W6Si3C2N (P2)

This crystal was derived from W2SiN (Pmm2; itself made from Mo2CN by substitution) by replacing 66.7% of the N by C in an ordered pattern.

Method
We optimised the atoms and lattice with plane-wave r2SCAN in our DFT code, keeping the symmetry. For comparison we relaxed it with the hybrid HSE06 (our DFT code) and PBEsol (our DFT code).

Computing times, on virtual CPUs of a shared AMD EPYC server
Method | k-points | One run
r2SCAN (our DFT code) | 8×5×5 | 2 min on 1 CPU
PBEsol (our DFT code) | 8×5×5 | 70 s on 1 CPU
LAK (VASP) | 8×5×5 | not given
HSE06 (our DFT code) | 8×5×5 | 1.7 min on 6 CPUs
One run is the wall time to compute the 12-atom cell from scratch, at fixed geometry with those k-points, plus any analysis of its bands, orbitals and charges, which differs between methods.

The formation energy's elemental references include diamond-cubic C. HSE06 tends to make a metal's bands too wide and its moments too large, so a GGA is often nearer to measurement. The density of states is a broadened average over interpolated bands, and can be 20% or more from the value at the Fermi level itself.

Properties
Formation energy (eV/atom): r2SCAN gives 0.075, HSE06 gives 0.113, PBEsol gives −0.012
Volume per atom (Å³): r2SCAN gives 13.00, HSE06 gives 12.87, PBEsol gives 12.81
Bulk modulus (GPa): r2SCAN gives 266, PBEsol gives 270
Density of states within 0.4 eV of E_F (states/eV per atom): r2SCAN gives 0.44, HSE06 gives 0.34, PBEsol gives 0.47

It has no band gap in r2SCAN, and the states at the Fermi level are mainly W d. It has none in HSE06 either.

Stability
At 0 K, PBEsol finds no imaginary vibration at the zone centre. In r2SCAN it is unstable against its elements.

Structure
data_W6Si3C2N
_symmetry_space_group_name_H-M 'P2'
_symmetry_Int_Tables_number 3
_cell_length_a 4.119
_cell_length_b 6.138
_cell_length_c 6.38
_cell_angle_alpha 90
_cell_angle_beta 104.73
_cell_angle_gamma 90
loop_
_atom_site_label
_atom_site_fract_x
_atom_site_fract_y
_atom_site_fract_z
C1 0.3336 0.4977 0.1658
N1 0 0.4994 0.5
Si1 0 0.0213 0
Si2 0.3327 0.0211 0.6648
W1 0.5 0.7681 0
W2 0.1685 0.7687 0.3316
W3 0.1658 0.378 0.8333
W4 0.5 0.38 0.5